Relaxed structures: Sn4Ge3Si3

One point defect at a time was put into Sn4Ge3Si3: Si vacancy (site 1 of 3); Sn vacancy (next to 4 Ge). The perfect cell has 30 atoms. Its lattice was held, and the atoms relaxed.

Sn4Ge3Si3 (Cm), relaxed in r2SCAN:
{"group": "Cm", "cell": {"a": 7.29, "b": 4.216, "c": 17.504, "beta": 97.99}, "sites": [["Ge", "2a", 0.2556, 0, 0.7674], ["Ge", "2a", 0.3529, 0.5, 0.5595], ["Ge", "2a", 0.4949, 0.5, 0.9842], ["Si", "2a", 0.1027, 0.5, 0.8079], ["Si", "2a", 0.1479, 0.5, 0.9436], ["Si", "2a", 0.3967, 0, 0.1892], ["Sn", "2a", 0.0461, 0, 0.1379], ["Sn", "2a", 0.2045, 0, 0.6139], ["Sn", "2a", 0.3028, 0.5, 0.4082], ["Sn", "2a", 0.4458, 0, 0.3381]]}

A neutral Si vacancy (site 1 of 3) in Sn4Ge3Si3 (Cm), 30-atom cell, relaxed in r2SCAN:
29
Lattice="-6.3136 3.6452 0.0008 6.3185 3.6537 -0.0004 2.1062 -1.216 -17.3341" pbc="T T T"
Sn -4.236 2.446 -15.142
Sn 0.004 2.392 -15.144
Sn 4.249 2.455 -15.145
Si -2.119 1.223 -14.199
Si 2.13 1.226 -14.208
Si 0.008 4.841 -14.208
Sn -2.119 1.224 -11.588
Sn 2.117 1.226 -11.602
Sn 0.002 4.852 -11.602
Sn 0.005 -0.003 -10.276
Sn 2.102 3.647 -10.242
Sn -2.102 3.655 -10.241
Ge 0.003 -0.002 -7.618
Ge 2.094 3.647 -7.592
Ge -2.106 3.662 -7.592
Sn -4.192 2.42 -6.583
Sn -0.029 2.413 -6.576
Sn 4.214 2.472 -6.576
Ge -4.17 2.407 -3.896
Ge -0.053 2.404 -3.884
Ge 4.21 2.498 -3.884
Si 2.103 1.22 -3.433
Si 0 4.868 -3.433
Si -2.09 1.207 -1.637
Si 2.113 1.214 -1.095
Si 0.01 4.862 -1.095
Ge -0.038 0.022 -0.51
Ge -2.096 3.589 -0.512
Ge 2.162 3.675 -0.513

A neutral Si vacancy (site 1 of 3) in Sn4Ge3Si3 (Cm), 30-atom cell, relaxed in PBEsol:
29
Lattice="-6.2791 3.6253 -0.0018 6.2871 3.639 0.0009 2.0893 -1.2063 -17.3401" pbc="T T T"
Sn -4.226 2.44 -15.202
Sn -0.006 2.372 -15.201
Sn 4.23 2.458 -15.2
Si -2.121 1.224 -14.217
Si 2.12 1.229 -14.243
Si 0.004 4.814 -14.244
Sn -2.116 1.222 -11.594
Sn 2.109 1.226 -11.631
Sn 0.001 4.825 -11.632
Sn 0.013 -0.008 -10.257
Sn -2.092 3.649 -10.212
Sn 2.081 3.626 -10.211
Ge 0.018 -0.011 -7.586
Ge 2.071 3.623 -7.551
Ge -2.094 3.659 -7.552
Sn -4.155 2.399 -6.513
Sn -0.041 2.39 -6.51
Sn 4.197 2.479 -6.509
Ge -4.083 2.357 -3.804
Ge -0.105 2.358 -3.801
Ge 4.192 2.551 -3.8
Si 2.097 1.214 -3.391
Si 0.005 4.841 -3.391
Si -2.09 1.207 -2.036
Si 2.097 1.214 -1.054
Si 0.005 4.841 -1.055
Ge -0.085 0.049 -0.576
Ge -2.09 3.526 -0.576
Ge 2.188 3.686 -0.575

A neutral Sn vacancy (next to 4 Ge) in Sn4Ge3Si3 (Cm), 30-atom cell, relaxed in r2SCAN:
29
Lattice="-6.3136 3.6452 0.0008 6.3185 3.6537 -0.0004 2.1062 -1.216 -17.3341" pbc="T T T"
Sn -4.318 2.493 -14.97
Sn -0.082 2.494 -15.018
Sn 4.118 2.478 -15.019
Si -2.177 1.257 -14.12
Si 1.994 1.278 -14.049
Si -0.105 4.933 -14.049
Sn -1.648 0.951 -11.54
Sn 1.536 1.162 -11.4
Sn -0.233 5.387 -11.4
Sn -2.306 3.593 -10.39
Sn 2.053 3.854 -10.39
Sn 0.124 -0.071 -8.259
Ge -2.274 3.592 -7.714
Ge 2.071 3.827 -7.714
Sn -0.038 2.438 -6.913
Sn 4.188 2.467 -6.913
Ge -4.254 2.456 -6.801
Ge -4.262 2.46 -4.28
Ge -0.051 2.458 -4.219
Ge 4.164 2.469 -4.219
Si -2.159 1.247 -3.486
Si 2.051 1.244 -3.5
Si -0.047 4.901 -3.5
Si 2.041 1.248 -1.123
Si -2.172 1.254 -1.101
Si -0.055 4.907 -1.123
Ge -0.062 0.036 -0.355
Ge -2.162 3.702 -0.383
Ge 2.031 3.675 -0.384

A neutral Sn vacancy (next to 4 Ge) in Sn4Ge3Si3 (Cm), 30-atom cell, relaxed in PBEsol:
29
Lattice="-6.2791 3.6253 -0.0018 6.2871 3.639 0.0009 2.0893 -1.2063 -17.3401" pbc="T T T"
Sn -4.297 2.481 -14.985
Sn -0.08 2.476 -15.024
Sn 4.103 2.471 -15.023
Si -2.169 1.252 -14.107
Si 1.992 1.273 -14.046
Si -0.099 4.903 -14.047
Sn -1.644 0.949 -11.523
Sn 1.51 1.112 -11.409
Sn -0.2 5.401 -11.41
Sn -2.274 3.593 -10.399
Sn 2.039 3.812 -10.398
Sn 0.105 -0.061 -8.363
Ge -2.275 3.582 -7.722
Ge 2.048 3.818 -7.721
Sn -0.042 2.4 -6.907
Sn 4.187 2.476 -6.906
Ge -4.274 2.468 -6.802
Ge -4.246 2.451 -4.276
Ge -0.054 2.448 -4.214
Ge 4.14 2.462 -4.213
Si -2.152 1.243 -3.483
Si 2.039 1.241 -3.496
Si -0.047 4.878 -3.497
Si -2.161 1.248 -1.098
Si 2.032 1.244 -1.117
Si -0.053 4.883 -1.118
Ge -0.06 0.035 -0.358
Ge -2.15 3.682 -0.384
Ge 2.023 3.66 -0.383
